Orthorhombic YSc2InAlN5 from first principles

YSc2InAlN5 was built from Sc3InAlN5 (Imm2; itself made from ScN by substitution) by replacing 33.3% of the Sc by Y in an ordered pattern.

r2SCAN: meta-GGA DFT (VASP), gave the structure
HSE06: hybrid DFT (VASP), at the r2SCAN geometry
PBEsol: plane-wave DFT (VASP), relaxed for itself

Computing times, on virtual CPUs of a shared Intel Xeon server
Method | k-points | One run
r2SCAN (VASP) | 7×7×7 | not given
r2SCAN (GPAW) | 7×7×7 | 45 min on 6 CPUs
PBEsol (VASP) | 7×7×7 | not given
rSCAN (GPAW) | 7×7×7 | 56 min on 6 CPUs
HSE06 (VASP) | 4×4×4 | not given
One run is the wall time to compute the 10-atom cell from scratch, at fixed geometry with those k-points, plus any analysis of its bands, orbitals and charges, which differs between methods.

{"space_group": "Imm2 (No. 44)", "abc_angstrom": [3.18, 4.615, 16.06], "angles": [90, 90, 90], "sites": [["N", "2b", 0, 0.5, 0.2002], ["N", "2b", 0.5, 0, 0.2869], ["N", "2b", 0, 0.5, 0.3933], ["N", "2b", 0, 0.5, 0.006], ["N", "2b", 0.5, 0, 0.1134], ["Al", "2a", 0, 0, 0.1999], ["Y", "2a", 0, 0, 0.0027], ["Sc", "2a", 0, 0, 0.607], ["Sc", "2a", 0, 0, 0.7949], ["In", "2a", 0, 0, 0.3957]]}

At 0 K, the machine-learned potential SevenNet-l3i5 finds it unstable, with imaginary vibration at the zone centre (down to 185i cm⁻¹).

Property | r2SCAN | HSE06 | PBEsol
Band gap (eV) | 1.20 | 1.87 | 0.70
Formation energy (eV/atom) | −1.440 | n/a | −1.335
Volume per atom (Å³) | 11.78 | n/a | 11.60
Harmonic-mean electron mass (m_e) | 0.352 | n/a | 0.297
Harmonic-mean hole mass (m_e) | 0.46 | n/a | 0.44

In r2SCAN the gap is indirect; the valence edge is mainly N p; the conduction edge is mainly Sc d and Y d.